Relaxed structures: HfZr2PtSe8

The Zr and Pt atoms of HfZr2PtSe8 were arranged in different patterns on the sites that they share. All patterns used one cell of 24 atoms with 6 of these sites, and the atoms and the lattice relaxed.

HfZr2PtSe8 (C2/m), relaxed in rev-vdW-DF2 (VASP):
{"group": "C2/m", "cell": {"a": 12.284, "b": 7.408, "c": 14.163, "beta": 115.67}, "sites": [["Hf", "4e", 0.25, 0.25, 0], ["Pt", "4i", 0.1257, 0.5, 0.7507], ["Se", "4i", 0.0845, 0.5, 0.4078], ["Se", "4i", 0.0908, 0, 0.4185], ["Se", "4i", 0.1616, 0.5, 0.0821], ["Se", "4i", 0.1644, 0, 0.0883], ["Se", "8j", 0.0369, 0.2607, 0.8311], ["Se", "8j", 0.2137, 0.2622, 0.6698], ["Zr", "4h", 0, 0.2533, 0.5], ["Zr", "4i", 0.1241, 0, 0.7498]]}

HfZr2PtSe8 (P1), relaxed in rev-vdW-DF2 (VASP):
24
Lattice="-6.12 3.6504 0.0249 6.1772 3.7434 0.0404 -0.0438 -3.806 -12.7069" pbc="T T T"
Hf -0.046 -1.976 -12.617
Se 4.547 -0.132 -11.571
Se -1.626 -0.126 -11.513
Se 1.629 1.647 -10.553
Se 1.459 -1.909 -10.409
Pt -0.033 -0.045 -9.474
Zr 0.007 3.311 -9.357
Se 4.575 1.865 -8.556
Se -1.622 1.591 -8.239
Se 1.618 0.146 -7.506
Se 1.546 3.586 -7.23
Zr -0.038 -1.611 -6.53
Pt 0.021 1.76 -6.253
Se -1.528 3.635 -5.41
Se -1.675 0.028 -5.271
Se -4.526 1.847 -4.298
Se 1.723 1.842 -4.282
Zr 0.058 3.677 -3.282
Zr 0.025 0.018 -3.22
Se -1.556 1.879 -2.099
Se -1.545 5.541 -2.094
Se -4.52 3.629 -0.978
Se 1.603 3.644 -1.009
Hf 0.034 5.51 0.021

HfZr2PtSe8 (Pm), relaxed in r2SCAN+D3(BJ) (VASP):
{"group": "Pm", "cell": {"a": 6.135, "b": 3.765, "c": 12.595, "beta": 90.87}, "sites": [["Hf", "1b", 0.0171, 0.5, 0.0052], ["Pt", "1a", 0.003, 0, 0.2565], ["Se", "1a", 0.2427, 0, 0.5748], ["Se", "1a", 0.2635, 0, 0.0991], ["Se", "1a", 0.7185, 0, 0.4052], ["Se", "1a", 0.7556, 0, 0.9271], ["Se", "1b", 0.2495, 0.5, 0.3239], ["Se", "1b", 0.259, 0.5, 0.8352], ["Se", "1b", 0.7377, 0.5, 0.6649], ["Se", "1b", 0.7741, 0.5, 0.179], ["Zr", "1a", 0.9961, 0, 0.7462], ["Zr", "1b", 0.9833, 0.5, 0.483]]}

HfZr2PtSe8 (Pm), relaxed in rev-vdW-DF2 (VASP):
{"group": "Pm", "cell": {"a": 6.108, "b": 3.766, "c": 12.497, "beta": 91.0}, "sites": [["Hf", "1b", 0.0195, 0.5, 0.0043], ["Pt", "1a", 0.0032, 0, 0.2599], ["Se", "1a", 0.2464, 0, 0.5736], ["Se", "1a", 0.2706, 0, 0.1004], ["Se", "1a", 0.7073, 0, 0.4071], ["Se", "1a", 0.7513, 0, 0.9278], ["Se", "1b", 0.2594, 0.5, 0.325], ["Se", "1b", 0.2638, 0.5, 0.8339], ["Se", "1b", 0.7314, 0.5, 0.6645], ["Se", "1b", 0.7709, 0.5, 0.1797], ["Zr", "1a", 0.9944, 0, 0.7441], ["Zr", "1b", 0.982, 0.5, 0.4797]]}
